Relaxed structures: W3MoS2Se6

The amount of Sb in W3MoS2Se6 was varied, by putting it in place of one Se atom (site 6 of 6) in cells of 36 and 12 atoms. In each cell the atoms and the lattice relaxed.

Sb substituting for Se (site 6 of 6) in W3MoS2Se6 (P3m1), 5.56% Sb, spin-polarized, relaxed in PBE+D3(BJ) (VASP):
{"group": "P31m", "cell": {"a": 5.641, "c": 25.22}, "sites": [["Mo", "1a", 0, 0, 0.6211], ["Mo", "2b", "1/3", "2/3", 0.6211], ["S", "1a", 0, 0, 0.4397], ["S", "2b", "1/3", "2/3", 0.441], ["S", "3c", 0, 0.6666, 0.19], ["Sb", "1a", 0, 0, 0.3015], ["Se", "1a", 0, 0, 0.8074], ["Se", "1a", 0, 0, 0.9419], ["Se", "2b", "1/3", "2/3", 0.3132], ["Se", "2b", "1/3", "2/3", 0.8074], ["Se", "2b", "1/3", "2/3", 0.9419], ["Se", "3c", 0, 0.6666, 0.6878], ["Se", "3c", 0, 0.6666, 0.0619], ["Se", "3c", 0, 0.6669, 0.5545], ["W", "1a", 0, 0, 0.1296], ["W", "2b", "1/3", "2/3", 0.1295], ["W", "3c", 0, 0.6655, 0.3814], ["W", "3c", 0, 0.6667, 0.8747]]}

Sb substituting for Se (site 6 of 6) in W3MoS2Se6 (P3m1), 16.7% Sb, relaxed in PBE+D3(BJ) (VASP):
12
Lattice="3.2326 0 0 -1.6163 2.7995 0 0 0 25.8092" pbc="T T T"
Se 0 0 1.546
W 1.616 0.933 3.249
Se 0 0 4.956
Se 1.616 0.933 7.971
Mo 0 0 9.662
Se 1.616 0.933 11.355
S 0 0 14.305
W 1.616 0.933 15.803
Sb 0 0 17.992
S 1.616 0.933 21.075
W 0 0 22.613
Se 1.616 0.933 24.328
